Relaxed structures: CaBrCl

Films of CaBrCl with (110) faces were cut to different thicknesses. Each has the bulk's composition, and bare surfaces. Indices refer to the conventional cell of the ordered crystal (P2/m). The in-plane lattice was held at the bulk's, and all atoms relaxed.

CaBrCl (P2/m), relaxed in r2SCAN (VASP):
{"group": "P2/m", "cell": {"a": 6.574, "b": 4.259, "c": 6.659, "beta": 94.36}, "sites": [["Br", "2n", 0.2114, 0.5, 0.8101], ["Ca", "1a", 0, 0, 0], ["Ca", "1h", 0.5, 0.5, 0.5], ["Cl", "2m", 0.2953, 0, 0.3144]]}

The (110) surface of CaBrCl (P2/m), 3.5 Å film, relaxed in r2SCAN (VASP):
6
Lattice="6.6618 0.0037 0 -0.5026 7.8158 0 0 0 15.1171" pbc="T T F"
Br 1.434 0.033 6.635
Cl 1.898 3.987 6.726
Ca 0.001 2.316 7.559
Ca 3.081 6.226 7.559
Cl 4.766 0.65 8.391
Br 5.23 4.603 8.482

The (110) surface of CaBrCl (P2/m), 3.5 Å film, relaxed in PBEsol (VASP):
6
Lattice="6.5844 0.0003 0 -0.5007 7.7542 0 0 0 15.1171" pbc="T T F"
Br 1.432 0.048 6.642
Cl 1.854 3.972 6.722
Ca 0 2.298 7.559
Ca 3.042 6.175 7.559
Cl 4.73 0.624 8.395
Br 5.153 4.548 8.475

The (110) surface of CaBrCl (P2/m), 7.1 Å film, relaxed in r2SCAN (VASP):
12
Lattice="6.6618 0.0037 0 -0.5026 7.8158 0 0 0 18.659" pbc="T T F"
Br 0.922 7.728 6.438
Cl 1.982 3.899 6.541
Ca 0.317 2.176 7.655
Ca 2.825 6.101 7.725
Cl 4.764 0.622 8.394
Br 5.299 4.56 8.361
Br 1.366 2.392 10.298
Cl 1.901 6.33 10.264
Ca 3.841 0.851 10.933
Ca 6.348 4.777 11.004
Cl 4.684 3.054 12.118
Br 5.241 7.04 12.221

The (110) surface of CaBrCl (P2/m), 7.1 Å film, relaxed in PBEsol (VASP):
12
Lattice="6.5844 0.0003 0 -0.5007 7.7542 0 0 0 18.659" pbc="T T F"
Br 0.917 7.666 6.458
Cl 1.952 3.869 6.557
Ca 0.332 2.15 7.68
Ca 2.769 6.041 7.759
Cl 4.718 0.595 8.39
Br 5.235 4.504 8.36
Br 1.35 2.39 10.299
Cl 1.867 6.3 10.269
Ca 3.816 0.853 10.9
Ca 6.253 4.744 10.979
Cl 4.633 3.025 12.102
Br 5.167 6.982 12.201

The (110) surface of CaBrCl (P2/m), 10.6 Å film, relaxed in r2SCAN (VASP):
18
Lattice="6.6618 0.0037 0 -0.5026 7.8158 0 0 0 22.2008" pbc="T T F"
Br 0.885 7.716 6.466
Cl 2.025 3.891 6.59
Ca 0.225 2.2 7.595
Ca 2.93 6.142 7.66
Cl 4.686 0.691 8.511
Br 5.385 4.615 8.463
Br 1.283 2.21 10.222
Cl 2.06 6.167 10.205
Ca 3.585 0.727 11.1
Ca 0.003 4.633 11.1
Cl 4.607 3.102 11.996
Br 5.384 7.059 11.979
Cl 2.484 0.762 13.69
Br 1.282 4.654 13.738
Ca 3.737 3.127 14.541
Ca -0.22 7.065 14.606
Cl 4.642 5.378 15.611
Br 5.782 1.553 15.735

The (110) surface of CaBrCl (P2/m), 10.6 Å film, relaxed in PBEsol (VASP):
18
Lattice="6.5844 0.0003 0 -0.5007 7.7542 0 0 0 22.2008" pbc="T T F"
Br 0.875 7.668 6.503
Cl 1.99 3.873 6.624
Ca 0.228 2.188 7.634
Ca 2.881 6.097 7.7
Cl 4.631 0.679 8.54
Br 5.323 4.575 8.489
Br 1.25 2.183 10.242
Cl 2.047 6.112 10.223
Ca 3.543 0.719 11.1
Ca 0 4.596 11.1
Cl 4.538 3.08 11.978
Br 5.335 7.009 11.959
Cl 2.455 0.759 13.661
Br 1.262 4.617 13.712
Ca 3.703 3.095 14.501
Ca -0.227 7.004 14.567
Cl 4.595 5.319 15.577
Br 5.71 1.524 15.698

The (110) surface of CaBrCl (P2/m), 14.2 Å film, relaxed in r2SCAN (VASP):
24
Lattice="6.6618 0.0037 0 -0.5026 7.8158 0 0 0 25.7427" pbc="T T F"
Br 0.911 7.728 6.422
Cl 2.003 3.907 6.549
Ca 0.258 2.191 7.586
Ca 2.903 6.137 7.66
Br 5.341 4.574 8.439
Cl 4.734 0.66 8.487
Br 1.318 2.245 10.211
Cl 2.012 6.222 10.193
Ca 3.675 0.759 11.062
Ca -0.072 4.646 11.06
Cl 4.615 3.099 12.136
Br 5.396 7.045 12.102
Cl 2.556 0.67 13.607
Br 1.273 4.541 13.641
Ca 3.495 3.01 14.681
Ca 0.079 6.935 14.683
Br 5.852 1.525 15.532
Cl 4.656 5.364 15.549
Cl 2.437 3.11 17.255
Br 1.327 7.011 17.304
Ca 3.765 5.448 18.082
Ca 0.251 1.575 18.157
Cl 4.665 7.678 19.193
Br 5.757 3.857 19.321

The (110) surface of CaBrCl (P2/m), 14.2 Å film, relaxed in PBEsol (VASP):
24
Lattice="6.5844 0.0003 0 -0.5007 7.7542 0 0 0 25.7427" pbc="T T F"
Br 0.916 7.694 6.469
Cl 1.959 3.904 6.598
Ca 0.269 2.183 7.644
Ca 2.852 6.098 7.721
Cl 4.696 0.642 8.531
Br 5.262 4.522 8.484
Br 1.299 2.244 10.249
Cl 1.974 6.198 10.226
Ca 3.645 0.767 11.072
Ca -0.088 4.623 11.074
Br 5.333 6.995 12.12
Cl 4.559 3.074 12.159
Cl 2.526 0.662 13.584
Br 1.252 4.496 13.622
Ca 3.441 2.969 14.67
Ca 0.089 6.867 14.669
Br 5.787 1.492 15.493
Cl 4.611 5.292 15.517
Cl 2.39 3.094 17.212
Br 1.323 6.969 17.259
Ca 3.732 5.393 18.021
Ca 0.232 1.553 18.098
Cl 4.626 7.587 19.144
Br 5.669 3.796 19.273
